Relaxed structures: HgSe

The outermost plane of Se on both faces of a (110) film of HgSe was replaced by S or Te. The film has 8 atoms in its cell. They relaxed, at the in-plane lattice that an earlier step gave it.

A (110) film of HgSe, about 9 Å thick, relaxed in PBEsol (Quantum ESPRESSO):
8
Lattice="6.146 0 0 0 4.3459 0 0 0 19.5188" pbc="T T F"
Se 1.671 0 6.295
Hg 2.81 2.173 7.182
Hg 6.131 0 8.263
Se 4.753 2.173 8.89
Se 1.68 0 10.628
Hg 3.058 2.173 11.256
Hg 5.883 0 12.337
Se 4.744 2.173 13.224

A (110) film of HgSe, about 9 Å thick, with S for the outermost Se, relaxed in PBEsol (Quantum ESPRESSO):
8
Lattice="6.146 0 0 0 4.3459 0 0 0 19.9524" pbc="T T F"
S 1.726 0 6.699
Hg 2.744 2.173 7.417
Hg 6.135 0 8.479
Se 4.76 2.173 9.073
Se 1.687 0 10.88
Hg 3.062 2.173 11.473
Hg 5.817 0 12.535
S 4.799 2.173 13.253

A (110) film of HgSe, about 9 Å thick, with Te for the outermost Se, relaxed in PBEsol (Quantum ESPRESSO):
8
Lattice="6.146 0 0 0 4.3459 0 0 0 19.9524" pbc="T T F"
Te 1.608 0 6.26
Hg 2.903 2.173 7.371
Hg 6.11 0 8.46
Se 4.743 2.173 9.157
Se 1.67 0 10.795
Hg 3.037 2.173 11.493
Hg 5.976 0 12.581
Te 4.681 2.173 13.692
